Crystal record: W2MoS9 (Cmmm)

W2MoS9 was modelled from W2MoO9 (Cmmm; itself made from WO3 by substitution) by replacing O by S.

How was it computed?
The geometry is from PBE (VASP, 520 eV cutoff) under symmetry constraints. Values from the machine-learned potential PET-OMAD-S follow a separate relaxation.

Computing times, on virtual CPUs of a shared server
Method | k-points | One run
PBE (VASP) | 4×4×6 | 2.8 min on 4 CPUs
PET-OMAD-S | n/a | under 1 s on 1 CPU
One run is the wall time to compute the 12-atom cell from scratch, at fixed geometry with those k-points, plus any analysis of its bands, orbitals and charges, which differs between methods.

A machine-learned potential finds that this structure, once disturbed, distorts and gains at least 185 meV per atom. The density of states is a broadened average over interpolated bands, and can be 20% or more from the value at the Fermi level itself. The formation energy's elemental references include the S8 molecule.

What does the calculation predict?
Property | PBE | PET-OMAD-S
Formation energy (eV/atom) | −0.032 | n/a
Volume per atom (Å³) | 28.04 | 26.99
Bulk modulus (GPa) | n/a | 74
Density of states within 0.4 eV of E_F (states/eV per atom) | 0.63 | n/a

It has no band gap in PBE, and the states at the Fermi level are mainly S p.

What is known of its stability?
At 0 K, PET-OMAD-S finds it unstable, with imaginary vibration at the zone centre (down to 125i cm⁻¹).

Where are the atoms?
data_W2MoS9
_symmetry_space_group_name_H-M 'Cmmm'
_symmetry_Int_Tables_number 65
_cell_length_a 9.117
_cell_length_b 15.782
_cell_length_c 4.677
_cell_angle_alpha 90
_cell_angle_beta 90
_cell_angle_gamma 90
loop_
_atom_site_label
_atom_site_fract_x
_atom_site_fract_y
_atom_site_fract_z
S1 0.32 0.1073 0
S2 0 0.2111 0
S3 0.25 0.25 0.5
S4 0 0.5 0.5
Mo1 0 0.5 0
W1 0.25 0.25 0